Computed properties of PdTeBr (C2/m)

This crystal was built from PdSBr (C2/m) by replacing S by Te.

VASP relaxed the cell in r2SCAN+rVV10, with PBE PAW potentials (Br, Pd, Te), a 450 eV cutoff, Gaussian smearing of 0.02 eV. That geometry also served for G0W0@HSE06 (VASP) and MS2 (VASP). A copy was also relaxed with rev-vdW-DF2 (VASP).

Computing times, on virtual CPUs of a shared Intel Xeon server
Method | k-points | One run
r2SCAN+rVV10 (VASP) | 8×8×8 | 6.3 min on 2 CPUs
rev-vdW-DF2 (VASP) | 8×8×8 | 3.6 min on 1 CPU
MS2 (VASP) | 8×8×8 | 8 min on 2 CPUs
TASK (VASP) | 8×8×8 | 3.9 min on 2 CPUs
CAM-B3LYP (VASP) | 4×4×4 | 6.2 min on 16 CPUs
HSE06 (VASP) | 4×4×4 | 5.6 min on 16 CPUs
G0W0@HSE06 (VASP) | 3×3×3 | 23 min on 16 CPUs
evGW0@r2SCAN (VASP) | 3×3×3 | 17 min on 16 CPUs
One run is the wall time to compute the 6-atom cell from scratch, at fixed geometry with those k-points, plus any analysis of its bands, orbitals and charges, which differs between methods.

The G0W0@HSE06 k-mesh misses a band edge, which was reached by a step of 0.26 eV along the r2SCAN+rVV10 bands. Spin-orbit coupling is left out of the properties listed below, though the crystal holds Te. The formation energy's elemental references include the Br2 molecule.

{"space_group": "C2/m (No. 12)", "abc_angstrom": [13.212, 3.705, 7.622], "angles": [90, 122.14, 90], "sites": [["Te", "4i", 0.4141, 0, 0.0631], ["Br", "4i", 0.1511, 0, 0.5661], ["Pd", "4i", 0.2165, 0, 0.1888]]}

Property | r2SCAN+rVV10 | G0W0@HSE06 | rev-vdW-DF2 | MS2
Band gap (eV) | 0.45 | 1.41 | 0.11 | 0.53
Formation energy (eV/atom) | −0.503 | n/a | −0.436 | n/a
Volume per atom (Å³) | 26.33 | n/a | 25.98 | n/a
Harmonic-mean electron mass (m_e) | 0.306 | n/a | n/a | 0.332

In r2SCAN+rVV10 the gap is indirect; the valence edge is mainly Pd d and Te p. The self-consistent evGW0@r2SCAN in the program VASP gives a band gap of 1.13 eV. CAM-B3LYP typically makes a semiconductor's gap 2.5 eV too wide. The hybrid CAM-B3LYP in the program VASP disagrees on the band gap, giving 3.65 eV.